In2AlAs3 (C2221)

This crystal was derived from In2AlP3 (I-4m2; itself made from InP by substitution) by replacing P by As, then rearranging the Al and In atoms into a pattern of space group C2221.

How was it computed?
The geometry is from PBEsol (GPAW, 550 eV cutoff) under symmetry constraints. Single-point runs followed with r2SCAN (VASP). Values from the machine-learned potential PET-OMAD-S+D3(BJ) follow a separate relaxation.

Computing times, on virtual CPUs of a shared server
Method | k-points | One run
PBEsol (GPAW) | 5×5×5 | 4.2 min on 6 CPUs
r2SCAN (VASP) | 5×5×5 | not given
PET-OMAD-S+D3(BJ) | n/a | under 1 s on 1 CPU
One run is the wall time to compute the 12-atom cell from scratch, at fixed geometry with those k-points, plus any analysis of its bands, orbitals and charges, which differs between methods.

Where are the atoms?
The crystal is orthorhombic (C2221). Its primitive cell in POSCAR format:
In2AlAs3
1.0
-4.2 4.2 0
-4.202 -4.202 0
-2.101 -2.101 8.8997
Al In As
2 4 6
Direct
0 0.5026 0.9947
0.5 0.664 0.672
0.5 0.0011 0.9978
0 0.1656 0.6688
0 0.8309 0.3383
0.5 0.3358 0.3284
0.7667 0.6617 0.1582
0.2333 0.1801 0.1582
0.75 0.3543 0.8333
0.25 0.8124 0.8333
0.7333 0.9865 0.5085
0.2667 0.505 0.5085

What does the calculation predict?
Property | PBEsol | PET-OMAD-S+D3(BJ) | r2SCAN
Band gap (eV) | 0.37 | n/a | 0.93
Formation energy (eV/atom) | −0.277 | −0.201 | n/a
Volume per atom (Å³) | 26.18 | 25.48 | n/a
Bulk modulus (GPa) | n/a | 62 | n/a
Harmonic-mean electron mass (m_e) | 0.028 | n/a | 0.061

In PBEsol the gap is direct in this ordered cell; the valence edge is mainly As p; the conduction edge is mainly As s and In s. The tight-binding model GFN1-xTB has no result, as it failed a test of convergence.

What is known of its stability?
At 0 K, PET-OMAD-S+D3(BJ) finds no imaginary vibration in a supercell of 48 atoms.